Relaxed structures: Ta10Ge5Si

The amount of Ga in Ta10Ge5Si was varied, by putting it in place of one Ge atom (9-fold site) in cells of 64 and 16 atoms. In each cell the atoms and the lattice relaxed.

Ta10Ge5Si (I422), relaxed in PBEsol:
{"group": "I422", "cell": {"a": 6.579, "c": 11.965}, "sites": [["Ge", "2b", 0, 0, 0.5], ["Ge", "8j", 0.1356, 0.3644, 0.75], ["Si", "2a", 0, 0, 0], ["Ta", "4e", 0, 0, 0.2482], ["Ta", "16k", 0.1589, 0.3356, 0.0954]]}

Ta10Ge5Si (I422), relaxed in r2SCAN+rVV10:
{"group": "I422", "cell": {"a": 6.591, "c": 11.989}, "sites": [["Ge", "2b", 0, 0, 0.5], ["Ge", "8j", 0.1352, 0.3648, 0.75], ["Si", "2a", 0, 0, 0], ["Ta", "4e", 0, 0, 0.2482], ["Ta", "16k", 0.1592, 0.3352, 0.0956]]}

Ta10Ge5Si (I422), relaxed in HSE06:
{"group": "I422", "cell": {"a": 6.6, "c": 12.02}, "sites": [["Ge", "2b", 0, 0, 0.5], ["Ge", "8j", 0.1351, 0.3649, 0.75], ["Si", "2a", 0, 0, 0], ["Ta", "4e", 0, 0, 0.2482], ["Ta", "16k", 0.1593, 0.3351, 0.0957]]}

Ga substituting for Ge (9-fold site) in Ta10Ge5Si (I422), 5% Ga, relaxed in r2SCAN:
{"group": "C2", "cell": {"a": 25.801, "b": 9.34, "c": 9.346, "beta": 111.24}, "sites": [["Ga", "2b", 0, 0.7408, 0.5], ["Ge", "2a", 0, 0.2396, 0], ["Ge", "2a", 0, 0.51, 0], ["Ge", "2b", 0, 0.0067, 0.5], ["Ge", "4c", 0, 0.3755, 0.3651], ["Ge", "4c", 0, 0.8749, 0.8645], ["Ge", "4c", 0.1248, 0.625, 0.3749], ["Ge", "4c", 0.125, 0.125, 0.8748], ["Ge", "4c", 0.2498, 0.5104, 0.7498], ["Ge", "4c", 0.2499, 0.24, 0.75], ["Ge", "4c", 0.25, 0.875, 0.8851], ["Ge", "4c", 0.25, 0.875, 0.6149], ["Si", "4c", 0.1248, 0.6251, 0.8747], ["Si", "4c", 0.1249, 0.125, 0.3751], ["Ta", "4c", 0.001, 0.1252, 0.2512], ["Ta", "4c", 0.001, 0.6248, 0.7516], ["Ta", "4c", 0.0768, 0.2119, 0.5739], ["Ta", "4c", 0.077, 0.5382, 0.58], ["Ta", "4c", 0.0771, 0.3719, 0.2394], ["Ta", "4c", 0.0772, 0.3777, 0.9149], ["Ta", "4c", 0.0772, 0.7128, 0.0744], ["Ta", "4c", 0.0772, 0.0374, 0.0801], ["Ta", "4c", 0.0773, 0.8779, 0.4144], ["Ta", "4c", 0.0773, 0.872, 0.7402], ["Ta", "4c", 0.1726, 0.713, 0.6755], ["Ta", "4c", 0.1728, 0.3779, 0.8352], ["Ta", "4c", 0.1728, 0.3721, 0.5104], ["Ta", "4c", 0.1728, 0.0375, 0.6699], ["Ta", "4c", 0.1728, 0.5374, 0.1699], ["Ta", "4c", 0.1728, 0.2126, 0.1757], ["Ta", "4c", 0.1728, 0.8721, 0.0107], ["Ta", "4c", 0.1729, 0.8779, 0.335], ["Ta", "4c", 0.249, 0.6251, 0.999], ["Ta", "4c", 0.249, 0.1251, 0.4991]]}

Ga substituting for Ge (9-fold site) in Ta10Ge5Si (I422), 5% Ga, relaxed in PBEsol:
{"group": "C2", "cell": {"a": 25.673, "b": 9.303, "c": 9.308, "beta": 111.26}, "sites": [["Ga", "2b", 0, 0.7405, 0.5], ["Ge", "2a", 0, 0.2392, 0], ["Ge", "2a", 0, 0.5104, 0], ["Ge", "2b", 0, 0.0071, 0.5], ["Ge", "4c", 0, 0.3755, 0.3647], ["Ge", "4c", 0, 0.875, 0.8641], ["Ge", "4c", 0.1248, 0.625, 0.3749], ["Ge", "4c", 0.125, 0.125, 0.8748], ["Ge", "4c", 0.2498, 0.5108, 0.7498], ["Ge", "4c", 0.2499, 0.2396, 0.75], ["Ge", "4c", 0.25, 0.875, 0.8855], ["Ge", "4c", 0.25, 0.875, 0.6145], ["Si", "4c", 0.1248, 0.625, 0.8747], ["Si", "4c", 0.125, 0.125, 0.3751], ["Ta", "4c", 0.0009, 0.1252, 0.2511], ["Ta", "4c", 0.0009, 0.6248, 0.7514], ["Ta", "4c", 0.0768, 0.2121, 0.5741], ["Ta", "4c", 0.077, 0.5378, 0.5799], ["Ta", "4c", 0.0772, 0.372, 0.2392], ["Ta", "4c", 0.0772, 0.3775, 0.9152], ["Ta", "4c", 0.0772, 0.713, 0.0746], ["Ta", "4c", 0.0773, 0.0371, 0.08], ["Ta", "4c", 0.0774, 0.8778, 0.4148], ["Ta", "4c", 0.0774, 0.8722, 0.74], ["Ta", "4c", 0.1726, 0.7133, 0.6754], ["Ta", "4c", 0.1727, 0.3778, 0.8349], ["Ta", "4c", 0.1727, 0.3722, 0.5106], ["Ta", "4c", 0.1727, 0.5372, 0.17], ["Ta", "4c", 0.1728, 0.0372, 0.67], ["Ta", "4c", 0.1728, 0.2129, 0.1755], ["Ta", "4c", 0.1728, 0.8722, 0.011], ["Ta", "4c", 0.1728, 0.8777, 0.3347], ["Ta", "4c", 0.2491, 0.6251, 0.9991], ["Ta", "4c", 0.2491, 0.1251, 0.4992]]}

Ga substituting for Ge (9-fold site) in Ta10Ge5Si (I422), 5% Ga, relaxed in HSE06:
{"group": "C2", "cell": {"a": 25.793, "b": 9.33, "c": 9.336, "beta": 111.22}, "sites": [["Ga", "2b", 0, 0.7408, 0.5], ["Ge", "2a", 0, 0.2397, 0], ["Ge", "2a", 0, 0.5097, 0], ["Ge", "2b", 0, 0.0065, 0.5], ["Ge", "4c", 0, 0.3756, 0.3652], ["Ge", "4c", 0, 0.8749, 0.8646], ["Ge", "4c", 0.1247, 0.6251, 0.3749], ["Ge", "4c", 0.125, 0.1251, 0.8748], ["Ge", "4c", 0.2499, 0.5102, 0.7498], ["Ge", "4c", 0.25, 0.2402, 0.75], ["Ge", "4c", 0.25, 0.8751, 0.8849], ["Ge", "4c", 0.25, 0.8751, 0.6151], ["Si", "4c", 0.1247, 0.6251, 0.8747], ["Si", "4c", 0.125, 0.125, 0.3751], ["Ta", "4c", 0.0009, 0.1252, 0.2511], ["Ta", "4c", 0.0009, 0.6247, 0.7516], ["Ta", "4c", 0.0767, 0.2117, 0.574], ["Ta", "4c", 0.077, 0.538, 0.5799], ["Ta", "4c", 0.0771, 0.372, 0.2396], ["Ta", "4c", 0.0771, 0.3775, 0.9147], ["Ta", "4c", 0.0772, 0.7126, 0.0745], ["Ta", "4c", 0.0772, 0.0375, 0.0799], ["Ta", "4c", 0.0773, 0.8779, 0.4142], ["Ta", "4c", 0.0773, 0.8723, 0.7405], ["Ta", "4c", 0.1727, 0.7128, 0.6755], ["Ta", "4c", 0.1728, 0.3778, 0.8355], ["Ta", "4c", 0.1728, 0.3722, 0.5102], ["Ta", "4c", 0.1728, 0.5376, 0.1701], ["Ta", "4c", 0.1728, 0.0377, 0.6701], ["Ta", "4c", 0.1729, 0.2124, 0.1756], ["Ta", "4c", 0.1729, 0.8723, 0.0106], ["Ta", "4c", 0.1729, 0.8778, 0.3352], ["Ta", "4c", 0.2491, 0.6251, 0.9992], ["Ta", "4c", 0.2492, 0.1251, 0.4992]]}

Ga substituting for Ge (9-fold site) in Ta10Ge5Si (I422), 20% Ga, relaxed in r2SCAN:
16
Lattice="-6.605 0.0065 -0.0004 0.0065 -6.605 0.0004 3.2996 3.2989 6.0161" pbc="T T T"
Ge -3.3 -3.3 0
Si 0 0 0
Ta -2.205 -5.548 1.161
Ta -5.543 -4.388 1.154
Ta -1.051 -2.206 1.153
Ta -4.4 -1.056 1.159
Ge -0.867 -4.173 3.008
Ta -3.296 -3.305 3.03
Ga 0.888 -2.418 3.008
Ge -2.413 -0.894 3.008
Ta -0.006 0.003 2.986
Ge -4.2 0.892 3.008
Ta -1.089 -2.244 4.862
Ta 2.244 -1.101 4.858
Ta -2.249 1.094 4.855
Ta 1.094 2.248 4.863

Ga substituting for Ge (9-fold site) in Ta10Ge5Si (I422), 20% Ga, relaxed in PBEsol:
16
Lattice="-6.5779 0.006 -0.0004 0.006 -6.5779 0.0004 3.2863 3.2856 5.9853" pbc="T T T"
Ge -3.287 -3.287 0
Si 0 0 0
Ta -5.522 -4.368 1.147
Ta -1.046 -2.2 1.146
Ta -2.199 -5.527 1.155
Ta -4.378 -1.05 1.151
Ge -0.866 -4.159 2.993
Ta -3.283 -3.292 3.012
Ga 0.887 -2.405 2.993
Ge -2.401 -0.893 2.992
Ta -0.006 0.002 2.973
Ge -4.185 0.89 2.993
Ta -1.082 -2.236 4.839
Ta 2.236 -1.093 4.834
Ta -2.24 1.087 4.831
Ta 1.087 2.24 4.839

Ga substituting for Ge (9-fold site) in Ta10Ge5Si (I422), 20% Ga, relaxed in r2SCAN+rVV10:
16
Lattice="-6.5887 0.0063 -0.0004 0.0063 -6.5887 0.0004 3.2916 3.2909 5.9993" pbc="T T T"
Ge -3.292 -3.292 0
Si 0 0 0
Ta -2.2 -5.534 1.158
Ta -5.529 -4.377 1.151
Ta -1.049 -2.201 1.151
Ta -4.388 -1.054 1.156
Ge -0.865 -4.163 3
Ta -3.289 -3.297 3.02
Ga 0.886 -2.412 3
Ge -2.408 -0.892 2.999
Ta -0.006 0.002 2.979
Ge -4.189 0.889 3
Ta -1.085 -2.238 4.848
Ta 2.238 -1.097 4.843
Ta -2.242 1.091 4.841
Ta 1.09 2.242 4.849

Ga substituting for Ge (9-fold site) in Ta10Ge5Si (I422), 20% Ga, relaxed in HSE06:
16
Lattice="-6.5986 0.0064 -0.0006 0.0064 -6.5986 0.0006 3.2966 3.2956 6.0166" pbc="T T T"
Ge -3.298 -3.298 0
Si -0.001 -0.001 0
Ta -2.202 -5.54 1.163
Ta -5.537 -4.385 1.155
Ta -1.053 -2.205 1.154
Ta -4.394 -1.055 1.157
Ge -0.865 -4.168 3.009
Ta -3.292 -3.303 3.028
Ga 0.889 -2.414 3.009
Ge -2.412 -0.893 3.008
Ta -0.006 0.004 2.989
Ge -4.195 0.89 3.008
Ta -1.089 -2.241 4.862
Ta 2.242 -1.098 4.86
Ta -2.244 1.093 4.853
Ta 1.091 2.243 4.862
